Relaxed structures: In2Al4As3Sb3

One point defect at a time was put into In2Al4As3Sb3: In vacancy (next to 4 As); Sb-on-In antisite (next to 4 As); Al-on-Sb antisite (site 2 of 3). The perfect cell has 48 atoms. Its lattice was held, and the atoms relaxed.

In2Al4As3Sb3 (P3m1), relaxed in PBEsol:
{"group": "P3m1", "cell": {"a": 4.273, "c": 21.008}, "sites": [["Al", "1a", 0, 0, 0.9989], ["Al", "1b", "1/3", "2/3", 0.6566], ["Al", "1c", "2/3", "1/3", 0.3386], ["Al", "1c", "2/3", "1/3", 0.828], ["As", "1a", 0, 0, 0.6239], ["As", "1b", "1/3", "2/3", 0.3062], ["As", "1c", "2/3", "1/3", 0.4551], ["In", "1a", 0, 0, 0.4981], ["In", "1b", "1/3", "2/3", 0.1812], ["Sb", "1a", 0, 0, 0.1249], ["Sb", "1b", "1/3", "2/3", 0.7837], ["Sb", "1c", "2/3", "1/3", 0.9548]]}

A neutral In vacancy (next to 4 As) in In2Al4As3Sb3 (P3m1), 48-atom cell, spin-polarized, relaxed in PBEsol:
{"group": "P3m1", "cell": {"a": 8.545, "c": 21.008}, "sites": [["Al", "1a", 0, 0, 0.002], ["Al", "1b", "1/3", "2/3", 0.1757], ["Al", "1b", "1/3", "2/3", 0.6579], ["Al", "1c", "2/3", "1/3", 0.3463], ["Al", "3d", 0.1657, 0.3313, 0.3489], ["Al", "3d", 0.3304, 0.1652, 0.6532], ["Al", "3d", 0.333, 0.1665, 0.1748], ["Al", "3d", 0.5001, 0.0002, 0.0019], ["As", "1a", 0, 0, 0.3811], ["As", "1b", "1/3", "2/3", 0.5421], ["As", "1c", "2/3", "1/3", 0.6875], ["As", "3d", 0.1664, 0.3329, 0.6914], ["As", "3d", 0.2944, 0.1472, 0.5375], ["As", "3d", 0.5002, 0.0004, 0.3792], ["In", "1c", "2/3", "1/3", 0.8121], ["In", "3d", 0.1668, 0.3335, 0.8155], ["In", "3d", 0.5065, 0.013, 0.5069], ["Sb", "1a", 0, 0, 0.8753], ["Sb", "1b", "1/3", "2/3", 0.0472], ["Sb", "1c", "2/3", "1/3", 0.2184], ["Sb", "3d", 0.166, 0.3321, 0.2198], ["Sb", "3d", 0.333, 0.1665, 0.0469], ["Sb", "3d", 0.5011, 0.0021, 0.8748]]}

A neutral Sb-on-In antisite (next to 4 As) in In2Al4As3Sb3 (P3m1), 48-atom cell, relaxed in PBEsol:
{"group": "P3m1", "cell": {"a": 8.545, "c": 21.008}, "sites": [["Al", "1a", 0, 0, 0.3422], ["Al", "1b", "1/3", "2/3", 0.0005], ["Al", "1c", "2/3", "1/3", 0.1712], ["Al", "1c", "2/3", "1/3", 0.663], ["Al", "3d", 0.1662, 0.3324, 0.6636], ["Al", "3d", 0.1668, 0.3336, 0.1713], ["Al", "3d", 0.3336, 0.1668, 0.001], ["Al", "3d", 0.501, 0.0021, 0.342], ["As", "1a", 0, 0, 0.6961], ["As", "1b", "1/3", "2/3", 0.3723], ["As", "1c", "2/3", "1/3", 0.5459], ["As", "3d", 0.0002, 0.5001, 0.6944], ["As", "3d", 0.1593, 0.3186, 0.5466], ["As", "3d", 0.3336, 0.1668, 0.3747], ["In", "1a", 0, 0, 0.8212], ["In", "3d", 0.3377, 0.1689, 0.4998], ["In", "3d", 0.5003, 0.0005, 0.82], ["Sb", "1a", 0, 0, 0.2155], ["Sb", "1b", "1/3", "2/3", 0.5045], ["Sb", "1b", "1/3", "2/3", 0.8747], ["Sb", "1c", "2/3", "1/3", 0.0448], ["Sb", "3d", 0.1667, 0.3335, 0.0448], ["Sb", "3d", 0.3338, 0.1669, 0.8755], ["Sb", "3d", 0.5001, 0.0001, 0.2156]]}

A neutral Al-on-Sb antisite (site 2 of 3) in In2Al4As3Sb3 (P3m1), 48-atom cell, spin-polarized, relaxed in PBEsol:
{"group": "P3m1", "cell": {"a": 8.545, "c": 21.008}, "sites": [["Al", "1a", 0, 0, 0.2218], ["Al", "1a", 0, 0, 0.3419], ["Al", "1b", "1/3", "2/3", 0.9997], ["Al", "1c", "2/3", "1/3", 0.1736], ["Al", "1c", "2/3", "1/3", 0.662], ["Al", "3d", 0.1608, 0.3216, 0.1709], ["Al", "3d", 0.1667, 0.3333, 0.6608], ["Al", "3d", 0.334, 0.167, 0.001], ["Al", "3d", 0.501, 0.0019, 0.3443], ["As", "1a", 0, 0, 0.6936], ["As", "1b", "1/3", "2/3", 0.376], ["As", "1c", "2/3", "1/3", 0.5465], ["As", "3d", 0.0002, 0.5001, 0.6934], ["As", "3d", 0.1665, 0.333, 0.5446], ["As", "3d", 0.3338, 0.1669, 0.377], ["In", "1a", 0, 0, 0.8184], ["In", "1b", "1/3", "2/3", 0.5017], ["In", "3d", 0.3356, 0.1678, 0.5021], ["In", "3d", 0.5, 0.0001, 0.8179], ["Sb", "1b", "1/3", "2/3", 0.8743], ["Sb", "1c", "2/3", "1/3", 0.0463], ["Sb", "3d", 0.0026, 0.5013, 0.2164], ["Sb", "3d", 0.1673, 0.3347, 0.0446], ["Sb", "3d", 0.334, 0.167, 0.875]]}
